Cr2TaNbO8 (Amm2)

The starting structure is that of VNbO4 (Cm), with V replaced by Cr, and the Nb on one of its sites replaced by Ta.

VASP relaxed the atoms and the lattice in PBE+U, with PBE PAW potentials (O, Cr_pv, Nb_pv, Ta_pv), a 520 eV cutoff, Gaussian smearing of 0.05 eV, U = 3.7 eV on Cr d and 5×4×3 k-points along the computed cell's own vectors. r2SCAN was run once at that geometry, with no U, from the same starting spins. Its potential for Cr has the 3p shell in the core. The spins are collinear and spin–orbit coupling is left out, so no moment has an orbital part. An atom's moment is the part within a sphere round it, so the atoms' moments needn't add up to the cell's. In a test, such moments on V to Ni lay typically 0.2 to 0.4 μB from measured ordered moments. In a test, a search of spin orders like the one below ended with antiparallel spins for three in four known antiferromagnets, and with parallel ones for seven in eight ferromagnets.

Computing times, on virtual CPUs of a shared Intel Xeon server
Method | k-points | Work | Runs | Total CPU time
PBE+U (VASP) | 5×4×3 | 1 cell of 24 atoms, relaxed | 22 | 5.5 h
r2SCAN (VASP) | 5×4×3 | 1 cell of 24 atoms, fixed geometry | 1 | 99 min
A total includes any relaxation, mostly from another method's geometry, and further runs for band edges, spin states, other properties or references, whose cells and meshes can differ.

The PBE+U formation energy is against the pure elements, each relaxed by the same method but with no U on Cr. It includes the fitted corrections of Wang et al. (2021) that the Materials Project uses: −0.687 eV for each O and −1.999 eV for each Cr. In a test on known compounds, such values lay typically 0.05 eV per atom from measured enthalpies, and over 0.18 in one case of ten. It doesn't show whether the crystal is stable against other compounds.

The crystal is orthorhombic (Amm2). Its 24-atom cell in extended XYZ format, in Å:
24
Lattice="-3.3494 3.2735 -0.0003 0.0005 0 -6.2066 -6.6987 -6.547 -0.0005" pbc="T T T"
O -6.726 -5.257 -3.118
O -6.709 -5.251 -0.014
O -6.709 -1.296 -0.014
O -6.726 -1.29 -3.118
O -5.42 -3.274 -1.524
O -5.42 -3.274 -4.712
O -8.023 -3.274 -1.577
O -8.023 -3.274 -4.658
O -3.377 -1.984 -3.117
O -3.36 -1.977 -0.014
O -3.36 1.977 -0.014
O -3.377 1.984 -3.117
O -2.071 0 -1.523
O -2.071 0 -4.711
O -4.674 0 -1.577
O -4.673 0 -4.658
Cr -3.362 -3.274 -4.674
Cr -3.362 -3.274 -1.561
Cr -0.013 0 -4.673
Cr -0.013 0 -1.561
Nb -6.555 -3.274 -3.118
Nb -3.205 0 -3.117
Ta -6.861 -3.274 -0.014
Ta -3.512 0 -0.014

Spin moments in μB, in the same order of atoms:
PBE+U: 0.03 0.02 −0.03 −0.03 −0.01 −0.01 0.01 0.01 −0.03 −0.02 0.03 0.03 0.01 0.01 −0.01 −0.01 2.93 2.93 −2.93 −2.93 0.00 0.00 0.00 0.00
r2SCAN: 0.02 0.01 −0.01 −0.02 −0.01 −0.01 0.01 0.01 −0.02 −0.01 0.01 0.02 0.01 0.01 −0.01 −0.01 2.87 2.87 −2.87 −2.87 0.01 −0.01 −0.01 0.01

Net spin moment of the 24-atom cell: PBE+U gives 0.00 μB, r2SCAN gives 0.00 μB
Formation energy: PBE+U gives −2.830 eV/atom
Volume: PBE+U gives 11.34 Å³ per atom

In PBE+U the state given has antiparallel spins that cancel, and a gap at the computed k-points. Its spins started with sizes of 4 μB on Cr. The cell was doubled to hold this order. The crystal was first relaxed from a start with parallel spins, and two other patterns of signs were then tried at that geometry. The lower lay 4 meV per atom of Cr below the first state, so it was relaxed in its turn and is the one given. The first had parallel spins, with a net moment of 12.00 μB for this cell. So small a difference leaves the true order open. The relaxation kept the symmetry of the atoms and their starting spins. Any distortions of under 0.02 Å were then averaged out. The crystal started in the space group Cm and ended in Amm2. That change may belong to this one state at 0 K, and need not be seen in a sample.